Crystal record: Cu2MnAlO5 (P63/mmc)

The starting structure is that of Zn2InGaO5 (P63/mmc), with In replaced by Mn, Ga replaced by Al, and Zn replaced by Cu.

Method
VASP relaxed the atoms and the lattice in PBE+U, with PBE PAW potentials (O, Al, Mn_pv, Cu), a 520 eV cutoff, Gaussian smearing of 0.05 eV, U = 3.9 eV on Mn d and 8×8×1 k-points along the computed cell's own vectors. r2SCAN was run once at that geometry, with no U, from the same starting spins. The spins are collinear and spin–orbit coupling is left out, so no moment has an orbital part. An atom's moment is the part within a sphere round it, so the atoms' moments needn't add up to the cell's. In a test, such moments on V to Ni lay typically 0.2 to 0.4 μB from measured ordered moments. In a test, a search of spin orders like the one below ended with antiparallel spins for three in four known antiferromagnets, and with parallel ones for seven in eight ferromagnets.

Computing times, on virtual CPUs of a shared Intel Xeon server
Method | k-points | Work | Runs | Total CPU time
PBE+U (VASP) | 8×8×1 | 1 cell of 18 atoms, relaxed | 6 | 3.8 h
r2SCAN (VASP) | 8×8×1 | 1 cell of 18 atoms, fixed geometry | 1 | 23 min
A total includes any relaxation, mostly from another method's geometry, and further runs for band edges, spin states, other properties or references, whose cells and meshes can differ.

In a metal, r2SCAN tends to overstate moments. The PBE+U formation energy is against the pure elements, each relaxed by the same method but with no U on Mn. It includes the fitted corrections of Wang et al. (2021) that the Materials Project uses: −0.687 eV for each O and −1.668 eV for each Mn. In a test on known compounds, such values lay typically 0.05 eV per atom from measured enthalpies, and over 0.18 in one case of ten. It doesn't show whether the crystal is stable against other compounds.

Results
Net spin moment of the 18-atom cell: PBE+U gives 4.00 μB, r2SCAN gives 10.68 μB
Formation energy: PBE+U gives −1.803 eV/atom
Volume: PBE+U gives 10.85 Å³ per atom

In PBE+U the state given has antiparallel spins that don't cancel, and no gap or one of under 0.1 eV. Its spins started with sizes of 5 μB on Mn and 1 μB on Cu. The crystal was first relaxed from a start with parallel spins, and two other patterns of signs were then tried at that geometry. The first state is the one given. The nearest other had antiparallel spins that cancel, and lay within 1 meV per atom of Cu or Mn of it, above or below. So small a difference leaves the true order open. The relaxation kept the symmetry of the atoms and their starting spins. Any distortions of under 0.02 Å were then averaged out. r2SCAN reached another spin state than PBE+U did.

Structure
The crystal is hexagonal, P63/mmc (No. 194), with a = 3.151 Å, c = 22.722 Å. These and the sites are of the conventional cell, and the computed one has 18 atoms.

Element | Site | Position | Spin moment in PBE+U (μB) | Spin moment in r2SCAN (μB)
O | 4f | 2/3, 1/3, 0.0443 | −0.18 | −0.06
O | 4e | 0, 0, 0.1648 | −0.26 | 0.26
O | 2d | 2/3, 1/3, 1/4 | −0.03 | 0.01
Al | 2b | 0, 0, 1/4 | 0.00 | 0.00
Mn | 2a | 0, 0, 0 | 4.09 | 3.79
Cu | 4f | 2/3, 1/3, 0.1300 | −0.59 | 0.49